Computed properties of FeCoPd2B2 (Fmm2)

This crystal was modelled from FeCoNi2B2 (Fmm2; itself made from Ni2B by substitution) by replacing Ni by Pd.

Method
VASP relaxed the cell in PBEsol, with PBE PAW potentials (B, Fe, Co, Pd), a 520 eV cutoff, Gaussian smearing of 0.1 eV. A copy was also relaxed with the machine-learned potential PET-OMat-S.

Computing times, on virtual CPUs of a shared server
Method | k-points | One run
PBEsol (VASP) | 11×11×11 | 4.1 min on 4 CPUs
PET-OMat-S | n/a | under 1 s on 1 CPU
One run is the wall time to compute the 6-atom cell from scratch, at fixed geometry with those k-points, plus any analysis of its bands, orbitals and charges, which differs between methods.

A machine-learned potential finds that this structure, once disturbed, distorts and gains at least 34 meV per atom. The density of states is a broadened average over interpolated bands, and can be 20% or more from the value at the Fermi level itself. Bulk FeCoPd2B2 was computed with parallel spins. At its relaxed geometry under PBEsol, one antiparallel start ends within 15 meV per magnetic atom, so the true order is left open.

Structure
{"space_group": "Fmm2 (No. 42)", "abc_angstrom": [4.549, 7.368, 7.329], "angles": [90, 90, 90], "sites": [["B", "8b", 0.25, 0.25, 0.2511], ["Fe", "4a", 0, 0, 0.6713], ["Co", "4a", 0, 0, 0.3262], ["Pd", "8c", 0, 0.1717, 0.0002]]}

Stability
At 0 K, PET-OMat-S finds it unstable, with imaginary vibration at the zone centre (down to 191i cm⁻¹).

Properties
Method | Formation energy (eV/atom) | Spin moment per atom (μB) | Volume per atom (Å³) | Density of states at E_F (states/eV per atom)
PBEsol | −0.067 | 0.56 | 10.24 | 0.83
PET-OMat-S | −0.014 | n/a | 10.58 | n/a

It has no band gap in PBEsol, and the states at the Fermi level are mainly Fe d, Co d and Pd d.